SrGeBr6 (R-3m)

This crystal was modelled from SrGeF6 (R-3m) by replacing F by Br.

How was it computed?
We optimised the atoms and lattice with plane-wave r2SCAN in VASP, keeping the symmetry. For comparison we relaxed it with the hybrid HSE06 (VASP), PBEsol (GPAW) and the machine-learned potential PET-MAD-S 1.6.

Computing times, on virtual CPUs of a shared Intel Xeon server
Method | k-points | One run
r2SCAN (VASP) | 4×4×4 | not given
r2SCAN (GPAW) | 4×4×4 | 7 min on 2 CPUs
PBEsol (GPAW) | 4×4×4 | 2.1 min on 2 CPUs
SCAN (VASP) | 4×4×4 | not given
HSE06 (VASP) | 2×2×2 | not given
r2SCANh (VASP) | 3×3×3 | not given
PET-MAD-S 1.6 | n/a | under 1 s on 1 CPU
One run is the wall time to compute the 8-atom cell from scratch, at fixed geometry with those k-points, plus any analysis of its bands, orbitals and charges, which differs between methods. Semilocal runs correct the energies, forces and stresses of HSE06 (VASP) for a coarse k-mesh, and a single run's time leaves them out.

The cell's proportions changed by 49% as it relaxed. The formation energy's elemental references include the Br2 molecule. The HSE06 k-mesh is coarse, which can put its gap about 0.1 eV off.

Where are the atoms?
{"space_group": "R-3m (No. 166, hexagonal axes)", "abc_angstrom": [11.694, 11.694, 7.53], "angles": [90, 90, 120], "sites": [["Br", "18h", 0.202, 0.101, 0.3081], ["Ge", "3b", 0, 0, 0.5], ["Sr", "3a", 0, 0, 0]]}

Sr has 6 Br at 3.09 Å; Ge has 6 Br at 2.50 Å.

What does the calculation predict?
Property | r2SCAN | HSE06 | PBEsol | PET-MAD-S 1.6
Band gap (eV) | 0.96 | 2.15 | 0.46 | n/a
Formation energy (eV/atom) | −1.295 | −1.191 | −1.209 | −1.300
Volume per atom (Å³) | 37.16 | 42.63 | 35.72 | 36.57
Harmonic-mean electron mass (m_e) | 0.327 | n/a | 0.262 | n/a
Harmonic-mean hole mass (m_e) | 2.34 | n/a | 2.13 | n/a
Highest TO phonon at Γ (cm⁻¹) | n/a | n/a | 220 | 223

In r2SCAN the gap is direct; the valence edge is mainly Br p; the conduction edge is mainly Br p and Ge s. Local-orbital PBEsol in the program SIESTA disagrees on the volume per atom, giving 31.15 Å³.

What is known of its stability?
At 0 K, r2SCAN finds almost no stiffness against one strain.